Relaxed structures: NbNi2

In NbNi2, every Ni atom was replaced by Pd, Ir or Au. Each began in the structure of NbNi2, and the atoms and the lattice relaxed within its symmetry.

NbPd2 (Cmcm), relaxed in r2SCAN:
{"group": "Cmcm", "cell": {"a": 8.397, "b": 4.887, "c": 4.582}, "sites": [["Nb", "4c", 0, 0.1977, 0.25], ["Pd", "8g", 0.1666, 0.3207, 0.75]]}

NbPd2 (Cmcm), relaxed in PBEsol:
{"group": "Cmcm", "cell": {"a": 8.335, "b": 4.859, "c": 4.543}, "sites": [["Nb", "4c", 0, 0.195, 0.25], ["Pd", "8g", 0.1668, 0.3225, 0.75]]}

NbIr2 (Cmcm), relaxed in r2SCAN:
{"group": "Cmcm", "cell": {"a": 8.442, "b": 4.93, "c": 4.418}, "sites": [["Ir", "8g", 0.1713, 0.3382, 0.75], ["Nb", "4c", 0, 0.19, 0.25]]}

NbIr2 (Cmcm), relaxed in PBEsol:
{"group": "Cmcm", "cell": {"a": 8.406, "b": 4.897, "c": 4.394}, "sites": [["Ir", "8g", 0.1709, 0.338, 0.75], ["Nb", "4c", 0, 0.1861, 0.25]]}

NbPd2 (Cmcm), held on the lattice of NbNi2, relaxed in r2SCAN:
{"group": "Cmcm", "cell": {"a": 7.802, "b": 4.489, "c": 4.444}, "sites": [["Nb", "4c", 0, 0.1879, 0.75], ["Pd", "8g", 0.1675, 0.3237, 0.25]]}

NbPd2 (Cmcm), held on the lattice of NbNi2, relaxed in PBEsol:
{"group": "Cmcm", "cell": {"a": 7.778, "b": 4.466, "c": 4.417}, "sites": [["Nb", "4c", 0, 0.1869, 0.75], ["Pd", "8g", 0.1674, 0.324, 0.25]]}
